Relaxed structures: CaCoSn

In CaCoSn, every Co atom was replaced by Fe or Ni. Each began in the structure of CaCoSn, and the atoms and the lattice relaxed within its symmetry.

CaCoSn (P4/nmm), spin-polarized, relaxed in LDA (GPAW) (doubtful):
{"group": "P4/nmm", "origin": 2, "cell": {"a": 4.269, "c": 6.769}, "sites": [["Ca", "2c", 0.25, 0.25, 0.6895], ["Co", "2a", 0.25, 0.75, 0], ["Sn", "2c", 0.25, 0.25, 0.1971]]}

CaFeSn (P4/nmm), spin-polarized, unstable to distortion according to a learned potential, relaxed in LDA (GPAW) (doubtful):
{"group": "P4/nmm", "origin": 2, "cell": {"a": 4.298, "c": 6.734}, "sites": [["Ca", "2c", 0.25, 0.25, 0.6937], ["Fe", "2a", 0.25, 0.75, 0], ["Sn", "2c", 0.25, 0.25, 0.1954]]}

CaNiSn (P4/nmm), relaxed in LDA (GPAW):
{"group": "P4/nmm", "origin": 2, "cell": {"a": 4.346, "c": 6.659}, "sites": [["Ca", "2c", 0.25, 0.25, 0.6882], ["Ni", "2a", 0.25, 0.75, 0], ["Sn", "2c", 0.25, 0.25, 0.1943]]}
